Cubic Co3Tl4In3 from first principles

The starting structure is that of Pt3In7 (Im-3m), with Pt replaced by Co, and the In on one of its sites replaced by Tl.

VASP relaxed the atoms and the lattice in PBE, with PBE PAW potentials (Co, In_d, Tl_d), a 520 eV cutoff, Gaussian smearing of 0.1 eV and 4×4×4 k-points along the computed cell's own vectors. The spins are collinear and spin–orbit coupling is left out, so no moment has an orbital part. An atom's moment is the part within a sphere round it, so the atoms' moments needn't add up to the cell's. In a test, such moments on V to Ni lay typically 0.2 to 0.4 μB from measured ordered moments. In a test, a search of spin orders like the one below ended with antiparallel spins for three in four known antiferromagnets, and with parallel ones for seven in eight ferromagnets.

Computing times, on virtual CPUs of a shared server
Method | k-points | Work | Runs | Total CPU time
PBE (VASP) | 4×4×4 | 1 cell of 20 atoms, relaxed | 5 | 3.4 h
A total includes any relaxation, mostly from another method's geometry, and further runs for band edges, spin states, other properties or references, whose cells and meshes can differ.

The PBE formation energy is against the pure elements, each relaxed by the same method, and has no fitted corrections. In a test on known compounds, such values lay typically 0.05 eV per atom from measured enthalpies, and over 0.18 in one case of ten.

The crystal is cubic, Im-3m (No. 229), with a = 9.600 Å. These and the sites are of the conventional cell, and the computed one has 20 atoms.

Element | Site | Position | Spin moment in PBE (μB)
Co | 12e | 0, 0, 0.3783 | 1.14
In | 12d | 0, 1/4, 1/2 | −0.03
Tl | 16f | 0.1602, 0.1602, 0.1602 | −0.01

Net spin moment of the 20-atom cell: PBE gives 6.24 μB
Formation energy: PBE gives 0.235 eV/atom
Volume: PBE gives 22.12 Å³ per atom

In PBE the state given has parallel spins, and no gap or one of under 0.1 eV. Its spins started with sizes of 2.5 μB on Co. The crystal was first relaxed from a start with parallel spins, and two other patterns of signs were then tried at that geometry. The first state is the one given. The nearest other had antiparallel spins that don't cancel, with a net moment of 1.99 μB for this cell, and lay 13 meV per atom of Co above it. An order that wasn't tried may lie lower. The relaxation kept the symmetry of the atoms and their starting spins. Any distortions of under 0.02 Å were then averaged out.

As the formation energy is positive, the crystal is unstable against its elements in this method.